Relaxed structures: AgAl

Films of AgAl with (11-20) faces were cut to different thicknesses. Each has the bulk's composition, and bare surfaces. Indices refer to the conventional cell of the ordered crystal (R-3m). On the cubic axes of the simpler crystal in which Al and Ag aren't told apart, (11-20) is of the type {110}. The in-plane lattice was held at the bulk's, and all atoms relaxed.

The (11-20) surface of AgAl (R-3m), 4.4 Å film, relaxed in PBEsol (VASP):
6
Lattice="4.7096 0 0 -1.8039 4.7151 0 0 0 15.9147" pbc="T T F"
Al 2.355 0 6.505
Ag -0.902 2.358 6.513
Ag 0 0 7.957
Al 1.453 2.358 7.957
Al 2.355 0 9.409
Ag -0.902 2.358 9.402

The (11-20) surface of AgAl (R-3m), 8.7 Å film, relaxed in PBEsol (VASP):
12
Lattice="4.7096 0 0 -1.8039 4.7151 0 0 0 20.2868" pbc="T T F"
Ag -0.902 2.358 6.536
Al 2.355 0 6.555
Ag 0 0 7.846
Al 1.453 2.358 7.885
Al 2.355 0 9.439
Ag -0.902 2.358 9.419
Al 1.453 2.358 10.848
Ag 0 0 10.867
Al 2.355 0 12.402
Ag -0.902 2.358 12.44
Al 1.453 2.358 13.731
Ag 0 0 13.751
